Relaxed structures: Y3Pt

Films of Y3Pt with (100) faces were cut to different thicknesses. Each has the bulk's composition, and bare surfaces. The in-plane lattice was held at the bulk's, and all atoms relaxed.

Y3Pt (Pnma), relaxed in r2SCAN:
{"group": "Pnma", "cell": {"a": 7.038, "b": 9.727, "c": 6.529}, "sites": [["Pt", "4c", 0.1117, 0.75, 0.4518], ["Y", "4c", 0.0293, 0.25, 0.1349], ["Y", "8d", 0.1765, 0.0641, 0.6833]]}

Y3Pt (Pnma), relaxed in PBEsol:
{"group": "Pnma", "cell": {"a": 6.977, "b": 9.489, "c": 6.435}, "sites": [["Pt", "4c", 0.1117, 0.75, 0.4503], ["Y", "4c", 0.0273, 0.25, 0.1309], ["Y", "8d", 0.1794, 0.0613, 0.6783]]}

The (100) surface of Y3Pt (Pnma), 3.5 Å film, relaxed in r2SCAN:
8
Lattice="9.7291 0 0 0 6.5267 0 0 0 15.505" pbc="T T F"
Y 0 3.263 6.218
Y 4.865 3.263 6.218
Y 2.432 0.31 7.753
Pt 2.432 3.12 7.753
Pt 7.297 3.406 7.753
Y 7.297 6.216 7.753
Y 0 3.263 9.287
Y 4.865 3.263 9.287

The (100) surface of Y3Pt (Pnma), 3.5 Å film, relaxed in PBEsol:
8
Lattice="9.4886 0 0 0 6.4347 0 0 0 15.505" pbc="T T F"
Y 0 3.217 6.223
Y 4.744 3.217 6.223
Y 2.372 0.283 7.753
Pt 2.372 3.115 7.753
Pt 7.116 3.319 7.752
Y 7.116 6.152 7.752
Y 0 3.217 9.282
Y 4.744 3.217 9.282

The (100) surface of Y3Pt (Pnma), 7.0 Å film, relaxed in r2SCAN:
16
Lattice="9.7291 0 0 0 6.5267 0 0 0 18.9933" pbc="T T F"
Y 4.868 3.664 6.617
Y 9.725 3.664 6.617
Y 2.432 0.987 7.854
Y 7.297 6.363 7.856
Pt 7.297 3.644 8.189
Pt 2.432 3.701 8.186
Y 5.346 2.042 9.501
Y 9.248 2.042 9.501
Y 0.481 5.305 9.493
Y 4.384 5.305 9.493
Pt 2.432 0.38 10.804
Pt 7.297 0.438 10.807
Y 2.432 3.1 11.138
Y 7.297 4.25 11.139
Y 0.004 0.401 12.376
Y 4.861 0.401 12.376

The (100) surface of Y3Pt (Pnma), 7.0 Å film, relaxed in PBEsol:
16
Lattice="9.4886 0 0 0 6.4347 0 0 0 18.9933" pbc="T T F"
Y 0.001 3.622 6.624
Y 4.743 3.622 6.624
Y 2.372 0.938 7.846
Y 7.116 6.298 7.845
Pt 7.116 3.585 8.192
Pt 2.372 3.653 8.194
Y 5.184 2.01 9.495
Y 9.049 2.01 9.495
Y 0.44 5.227 9.498
Y 4.305 5.227 9.498
Pt 2.372 0.367 10.801
Pt 7.116 0.436 10.8
Y 2.372 3.081 11.148
Y 7.116 4.156 11.147
Y 4.745 0.405 12.369
Y 9.488 0.405 12.369

The (100) surface of Y3Pt (Pnma), 10.5 Å film, relaxed in r2SCAN:
24
Lattice="9.7291 0 0 0 6.5267 0 0 0 22.4815" pbc="T T F"
Y 0.144 3.963 6.704
Y 4.721 3.963 6.704
Y 2.432 0.929 7.658
Y 7.297 6.371 7.791
Pt 7.297 3.676 8.094
Pt 2.432 3.651 8.358
Y 5.403 2.088 9.391
Y 9.191 2.088 9.391
Y 0.547 5.375 9.775
Y 4.318 5.375 9.775
Pt 7.297 0.301 10.601
Y 2.432 2.377 11.095
Y 7.297 4.15 11.386
Pt 2.432 6.225 11.88
Y 5.412 1.151 12.706
Y 9.182 1.151 12.706
Y 0.538 4.439 13.091
Y 4.326 4.439 13.091
Pt 7.297 2.875 14.124
Pt 2.432 2.85 14.387
Y 2.432 0.155 14.69
Y 7.297 5.598 14.823
Y 5.008 2.564 15.778
Y 9.585 2.564 15.778

The (100) surface of Y3Pt (Pnma), 10.5 Å film, relaxed in PBEsol:
24
Lattice="9.4886 0 0 0 6.4347 0 0 0 22.4815" pbc="T T F"
Y 0.097 4.045 6.761
Y 4.648 4.045 6.761
Y 7.116 0.181 7.583
Y 2.372 1.033 7.633
Pt 7.116 4.007 8.31
Pt 2.372 3.745 8.372
Y 5.282 2.22 9.447
Y 8.951 2.22 9.447
Y 0.491 5.457 9.785
Y 4.254 5.457 9.785
Pt 7.116 0.275 10.4
Y 2.372 2.335 10.929
Y 7.116 4.099 11.552
Pt 2.372 6.16 12.081
Y 5.235 0.978 12.696
Y 8.998 0.978 12.696
Y 0.538 4.214 13.034
Y 4.206 4.214 13.034
Pt 7.116 2.689 14.109
Pt 2.372 2.428 14.171
Y 7.116 5.402 14.848
Y 2.372 6.254 14.899
Y 4.841 2.39 15.72
Y 9.392 2.39 15.72
